Relaxed structures: In2Ga2AlP5

Films of In2Ga2AlP5 with (11-20) faces were cut to different thicknesses. Each has the bulk's composition, and bare surfaces. Indices refer to the conventional cell of the ordered crystal (R3m). The in-plane lattice was held at the bulk's, and all atoms relaxed.

In2Ga2AlP5 (R3m), relaxed in PBE (Quantum ESPRESSO):
{"group": "R3m", "cell": {"a": 4.015, "c": 49.395}, "sites": [["Al", "3a", 0, 0, 0.6032], ["Ga", "3a", 0, 0, 0.3967], ["Ga", "3a", 0, 0, 0.9998], ["In", "3a", 0, 0, 0.2022], ["In", "3a", 0, 0, 0.7974], ["P", "3a", 0, 0, 0.1505], ["P", "3a", 0, 0, 0.3484], ["P", "3a", 0, 0, 0.5552], ["P", "3a", 0, 0, 0.7453], ["P", "3a", 0, 0, 0.9513]]}

The (11-20) surface of In2Ga2AlP5 (R3m), 4.0 Å film, relaxed in PBE (Quantum ESPRESSO):
20
Lattice="16.626 0.0002 0 -0.9698 6.8865 0 0 0 15.0088" pbc="T T F"
P 7.05 4.267 6.115
P 11.076 0.342 6.164
P 3.915 1.405 6.38
P 13.839 3.037 6.417
P 0.089 5.678 6.416
In 9.277 5.019 7.1
Al 13.1 0.943 7.181
In 6.201 2.144 7.225
Ga 15.941 3.629 7.256
Ga 2.193 6.248 7.273
Ga 2.678 2.805 7.735
Ga 16.426 0.186 7.753
Al 12.615 4.387 7.828
In 5.716 5.587 7.784
In 9.762 1.576 7.909
P 0.574 2.235 8.593
P 3.43 4.848 8.629
P 13.354 6.48 8.592
P 10.591 3.785 8.845
P 7.535 0.824 8.894

The (11-20) surface of In2Ga2AlP5 (R3m), 6.0 Å film, relaxed in PBE (Quantum ESPRESSO):
30
Lattice="16.626 0.0002 0 -0.9698 6.8865 0 0 0 17.0177" pbc="T T F"
P 6.831 4.514 6.133
P 11.003 0.469 6.159
P 3.69 1.616 6.365
P 13.748 3.119 6.403
P -0.066 5.816 6.387
In 6.153 2.153 6.739
In 9.267 5 6.686
Al 13.168 0.898 6.916
Ga 15.97 3.604 6.945
Ga 2.167 6.288 6.941
P 7.534 0.896 8.509
In 10.111 1.241 8.509
P 0.561 2.249 8.509
Ga 2.958 2.527 8.509
P 10.58 3.753 8.509
Al 12.959 4.012 8.509
P 3.396 4.941 8.509
In 5.996 5.282 8.509
P 13.356 6.427 8.509
Ga -0.865 6.74 8.509
Al 13.168 0.898 10.101
Ga 15.97 3.604 10.072
Ga 2.167 6.288 10.077
In 6.153 2.153 10.278
In 9.267 5 10.332
P 13.748 3.119 10.614
P -0.066 5.816 10.63
P 3.69 1.616 10.653
P 11.003 0.469 10.859
P 6.831 4.514 10.885

The (11-20) surface of In2Ga2AlP5 (R3m), 8.0 Å film, relaxed in PBE (Quantum ESPRESSO):
40
Lattice="16.626 0.0002 0 -0.9698 6.8865 0 0 0 19.0265" pbc="T T F"
P 6.842 4.505 6.032
P 11.026 0.465 6.085
P 3.653 1.621 6.394
P 13.767 3.117 6.438
P -0.072 5.814 6.437
In 9.238 5.044 6.74
In 6.094 2.217 6.826
Al 13.127 0.927 7.012
Ga 15.95 3.634 7.093
Ga 2.125 6.322 7.08
In 10.005 1.317 8.298
In 5.931 5.364 8.297
Ga 2.904 2.6 8.447
Al 12.899 4.079 8.43
Ga -0.933 6.8 8.446
P 7.466 0.949 8.531
P 10.538 3.794 8.527
P 0.524 2.286 8.595
P 3.372 4.985 8.565
P 13.309 6.471 8.573
P 0.039 5.729 10.432
P 11.023 0.351 10.499
P 3.857 1.542 10.461
P 13.794 3.028 10.453
P 6.981 4.392 10.495
Al 13.384 0.635 10.596
Ga -0.448 3.356 10.581
Ga 2.419 6.043 10.579
In 6.416 1.92 10.73
In 9.52 4.76 10.729
Ga 16.435 0.191 11.934
Ga 2.61 2.879 11.946
Al 12.642 4.371 12.014
In 5.609 5.66 12.2
In 9.722 1.6 12.287
P 0.413 2.371 12.59
P 3.169 5.065 12.633
P 13.282 6.56 12.588
P 10.541 3.908 12.942
P 7.327 1.061 12.994
